Relaxed structures: Ba2CdGeO5

In Ba2CdGeO5, every Ba atom was replaced by Ca or Sr. Each began in the structure of Ba2CdGeO5, and the atoms and the lattice relaxed within its symmetry.

Ba2CdGeO5 (Pmm2), unstable to distortion according to a learned potential, relaxed in PBE (Quantum ESPRESSO):
{"group": "Pmm2", "cell": {"a": 4.093, "b": 8.578, "c": 4.49}, "sites": [["Ba", "2g", 0, 0.2819, 0.984], ["Cd", "1d", 0.5, 0.5, 0.4935], ["Ge", "1c", 0.5, 0, 0.4343], ["O", "1a", 0, 0, 0.2731], ["O", "1b", 0, 0.5, 0.4764], ["O", "1d", 0.5, 0.5, 0.9934], ["O", "2h", 0.5, 0.1821, 0.6086]]}

Sr2CdGeO5 (Pmm2), unstable to distortion according to a learned potential, relaxed in PBE (Quantum ESPRESSO):
{"group": "Pmm2", "cell": {"a": 4.028, "b": 8.049, "c": 4.407}, "sites": [["Cd", "1d", 0.5, 0.5, 0.4858], ["Ge", "1c", 0.5, 0, 0.4361], ["O", "1a", 0, 0, 0.2598], ["O", "1b", 0, 0.5, 0.47], ["O", "1d", 0.5, 0.5, 0.9891], ["O", "2h", 0.5, 0.1846, 0.647], ["Sr", "2g", 0, 0.2837, 0.9605]]}

Sr2CdGeO5 (Pmm2), held on the lattice of Ba2CdGeO5, relaxed in r2SCAN (VASP):
{"group": "Pmm2", "cell": {"a": 4.068, "b": 8.458, "c": 4.413}, "sites": [["Cd", "1d", 0.5, 0.5, 0.4822], ["Ge", "1c", 0.5, 0, 0.4447], ["O", "1a", 0, 0, 0.2699], ["O", "1b", 0, 0.5, 0.4886], ["O", "1d", 0.5, 0.5, 0.9863], ["O", "2h", 0.5, 0.1793, 0.6407], ["Sr", "2g", 0, 0.2872, 0.9514]]}

Sr2CdGeO5 (Pmm2), held on the lattice of Ba2CdGeO5, relaxed in PBE (Quantum ESPRESSO):
{"group": "Pmm2", "cell": {"a": 4.093, "b": 8.578, "c": 4.49}, "sites": [["Cd", "1d", 0.5, 0.5, 0.4759], ["Ge", "1c", 0.5, 0, 0.4507], ["O", "1a", 0, 0, 0.2699], ["O", "1b", 0, 0.5, 0.5059], ["O", "1d", 0.5, 0.5, 0.9846], ["O", "2h", 0.5, 0.1776, 0.6486], ["Sr", "2g", 0, 0.2863, 0.9358]]}
